Tetragonal Sr3In2Cu2O5Se2 from first principles

This crystal was modelled from Sr3Sc2Cu2O5Se2 (I4/mmm) by replacing Sc by In.

VASP relaxed the cell in r2SCAN, with PBE PAW potentials (O, Cu, Se, Sr_sv, In_d), a 520 eV cutoff, Gaussian smearing of 0.02 eV. That geometry also served for the hybrid HSE06 (VASP). A copy was also relaxed with PBEsol (VASP).

Computing times, on virtual CPUs of a shared AMD EPYC server
Method | k-points | One run
r2SCAN (VASP) | 6×6×6 | 3.3 min on 16 CPUs
PBEsol (VASP) | 6×6×6 | 3.9 min on 4 CPUs
HSE06 (VASP) | 3×3×3 | 6.9 min on 16 CPUs
One run is the wall time to compute the 14-atom cell from scratch, at fixed geometry with those k-points, plus any analysis of its bands, orbitals and charges, which differs between methods.

A machine-learned potential finds that this structure, once disturbed, distorts and gains at least 9 meV per atom.

The crystal is tetragonal (I4/mmm). Its primitive cell in POSCAR format:
Sr3In2Cu2O5Se2
1.0
0 -4.1676 0
-4.1676 0 0
2.0838 -2.0838 -13.5088
O In Cu Se Sr
5 2 2 2 3
Direct
0.5 0.5 0
0.5869 0.9131 0.8262
0.4131 0.0869 0.1738
0.0869 0.4131 0.8262
0.9131 0.5869 0.1738
0.4232 0.5768 0.1536
0.5768 0.4232 0.8464
0.75 0.75 0.5
0.25 0.25 0.5
0.3024 0.6976 0.3952
0.6976 0.3024 0.6048
0 0 0
0.1421 0.8579 0.7159
0.8579 0.1421 0.2841

At 0 K, the machine-learned potential SevenNet-l3i5 finds it unstable, with imaginary vibration at the zone centre (down to 105i cm⁻¹).

Property | Method and value
Band gap (eV) | r2SCAN gives 0.63, HSE06 gives 1.37, PBEsol gives 0.16
Formation energy (eV/atom) | r2SCAN gives −1.905, PBEsol gives −1.726
Volume per atom (Å³) | r2SCAN gives 16.76, PBEsol gives 16.43
Harmonic-mean electron mass (m_e) | r2SCAN gives 0.162

In r2SCAN the gap is direct; the valence edge is mainly Cu d and Se p.